Computed properties of Ca2AlSb (Amm2)

Ca2AlSb was modelled from Ca2GaSb (Amm2; itself made from BaSn by substitution) by replacing Ga by Al.

Structure relaxed by PBEsol in the program VASP. Relaxed separately: the machine-learned potential PET-OMAD-S and LAK (VASP).

Computing times, on virtual CPUs of a shared server
Method | k-points | One run
PBEsol (VASP) | 8×8×8 | 3.3 min on 1 CPU
LAK (VASP) | 8×8×8 | 4 min on 8 CPUs
PET-OMAD-S | n/a | under 1 s on 1 CPU
One run is the wall time to compute the 4-atom cell from scratch, at fixed geometry with those k-points, plus any analysis of its bands, orbitals and charges, which differs between methods.

The density of states is a broadened average over interpolated bands, and can be 20% or more from the value at the Fermi level itself. The Fermi velocity is from interpolated bands, which at times puts it 10 to 20% too low.

Property | Method and value
Formation energy (eV/atom) | PBEsol gives −0.610, PET-OMAD-S gives −0.620, LAK gives −0.585
Volume per atom (Å³) | PBEsol gives 27.77, PET-OMAD-S gives 27.67, LAK gives 29.17
Bulk modulus (GPa) | PET-OMAD-S gives 40
Density of states at E_F (states/eV per atom) | PBEsol gives 0.70, LAK gives 0.54
Shear modulus (GPa) | PET-OMAD-S gives 23
Debye temperature from elasticity (K) | PET-OMAD-S gives 284
Highest phonon at Γ (cm⁻¹) | PET-OMAD-S gives 254
Mean Fermi velocity (10⁵ m/s) | PBEsol gives 3.3, LAK gives 3.3

It has no band gap in PBEsol.

At 0 K, local-orbital LDA in the program CP2K finds no imaginary vibration at the zone centre.

The crystal is orthorhombic, Amm2 (No. 38), with a = 4.218 Å, b = 4.614 Å, c = 11.411 Å. Its sites are Ca 2a (0, 0, 0.8623), 2b (1/2, 0, 0.1412); Al 2b (1/2, 0, 0.4181); Sb 2a (0, 0, 0.5784).